Relaxed structures: Ge3Si3N8

In Ge3Si3N8, one Ge atom in 6 (site 2 of 3) was replaced by Al or Ga. All runs used one cell of 28 atoms, in which the atoms and the lattice relaxed.

Al substituting for Ge (site 2 of 3) in Ge3Si3N8 (Pm), 1 in 6, spin-polarized, relaxed in PBEsol (VASP):
28
Lattice="0 5.9806 0 -7.845 0 0.0195 3.9056 2.9903 6.8052" pbc="T T T"
N -2.426 2.992 0.124
N -2.426 5.979 0.124
Ge -2.488 1.495 1.177
Ge -2.481 4.485 1.191
Ge -5.651 1.495 1.626
Al -5.616 4.485 1.62
N -6.522 2.986 2.095
N -6.522 5.984 2.095
N -3.935 1.495 2.335
N -3.909 4.485 2.34
N -1.024 4.485 2.338
N -1.062 1.495 2.357
Si -0.221 2.987 2.788
Si -0.221 5.984 2.788
Si -3.73 4.485 4.059
Si -3.735 7.476 4.073
N -2.947 2.99 4.541
N 0.052 2.998 4.505
N -2.947 5.981 4.541
N 0.052 5.973 4.505
N 2.499 4.485 4.75
N 2.493 7.476 4.748
Si 1.654 2.992 5.186
Si 1.654 5.978 5.186
Ge -1.423 2.978 5.611
Ge -1.423 5.993 5.611
N -1.42 4.485 6.62
N -1.429 7.476 6.615

Ga substituting for Ge (site 2 of 3) in Ge3Si3N8 (Pm), 1 in 6, spin-polarized, relaxed in PBEsol (VASP):
28
Lattice="0 5.9924 0 -7.8579 0 0.033 3.9004 2.9962 6.8115" pbc="T T T"
N -2.43 2.995 0.13
N -2.43 5.994 0.13
Ge -2.505 1.498 1.187
Ge -2.479 4.494 1.191
Ge -5.664 1.498 1.625
Ga -5.639 4.494 1.634
N -6.565 2.963 2.1
N -6.565 6.025 2.1
N -3.955 1.498 2.348
N -1.029 4.494 2.346
N -1.088 1.498 2.382
N -3.891 4.494 2.365
Si -0.238 2.99 2.799
Si -0.238 5.999 2.799
Si -3.742 4.494 4.089
Si -3.752 7.49 4.091
N 0.05 3.01 4.51
N 0.05 5.978 4.51
N -2.961 2.995 4.56
N -2.961 5.994 4.56
N 2.499 4.494 4.759
N 2.492 7.49 4.762
Si 1.65 2.999 5.195
Si 1.65 5.989 5.195
Ge -1.424 2.99 5.613
Ge -1.424 5.999 5.613
N -1.42 4.494 6.63
N -1.401 7.49 6.599
